Monoclinic Sc2Br5 from first principles

Sc2Br5 was derived from La2Br5 (P21/m) by replacing La by Sc.

r2SCAN: meta-GGA DFT, gave the structure
HSE06: hybrid DFT, relaxed for itself
PBEsol: plane-wave DFT, relaxed for itself
PET-OMat-S: machine-learned potential, relaxed for itself

Computing times, on virtual CPUs of a shared AMD EPYC server
Method | k-points | One run
r2SCAN | 4×8×2 | 76 s on 1 CPU
PBEsol | 4×8×2 | 52 s on 1 CPU
r2SCAN+SOC | 4×8×2 | 1.7 min on 2 CPUs
HSE06 | 4×8×2 | 98 s on 6 CPUs
PET-OMat-S | n/a | under 1 s on 1 CPU
One run is the wall time to compute the 14-atom cell from scratch, at fixed geometry with those k-points, plus any analysis of its bands, orbitals and charges, which differs between methods.

The formation energy's elemental references include the Br2 molecule. HSE06 tends to make a metal's bands too wide and its moments too large, so a GGA is often nearer to measurement. The density of states is a broadened average over interpolated bands, and can be 20% or more from the value at the Fermi level itself.

The crystal is monoclinic, P21/m (No. 11), with a = 8.138 Å, b = 3.647 Å, c = 13.652 Å, β = 91.0°. Its sites are Br 2e (0.144, 3/4, 0.5711), 2e (0.283, 3/4, 0.0371), 2e (0.332, 1/4, 0.3770), 2e (0.406, 1/4, 0.7873), 2e (0.029, 1/4, 0.2076); Sc 2e (0.082, 3/4, 0.3595), 2e (0.362, 1/4, 0.1731).

Property | Method and value
Formation energy (eV/atom) | r2SCAN gives −1.948, HSE06 gives −1.823, PBEsol gives −1.796, PET-OMat-S gives −1.764
Volume per atom (Å³) | r2SCAN gives 28.93, HSE06 gives 31.89, PBEsol gives 27.74, PET-OMat-S gives 33.07
Bulk modulus (GPa) | r2SCAN gives 13, PBEsol gives 11
Density of states within 0.4 eV of E_F (states/eV per atom) | r2SCAN gives 0.41, HSE06 gives 0.35, PBEsol gives 0.41
Shear modulus (GPa) | r2SCAN gives 8, PBEsol gives 7
Debye temperature from elasticity (K) | r2SCAN gives 154, PBEsol gives 144
Highest phonon at Γ (cm⁻¹) | PBEsol gives 298, PET-OMat-S gives 286

It has no band gap in r2SCAN, and the states at the Fermi level are mainly Sc d. It has none in HSE06 either.

At 0 K, PBEsol finds no imaginary vibration at the zone centre, though PET-OMat-S finds almost no stiffness against one strain.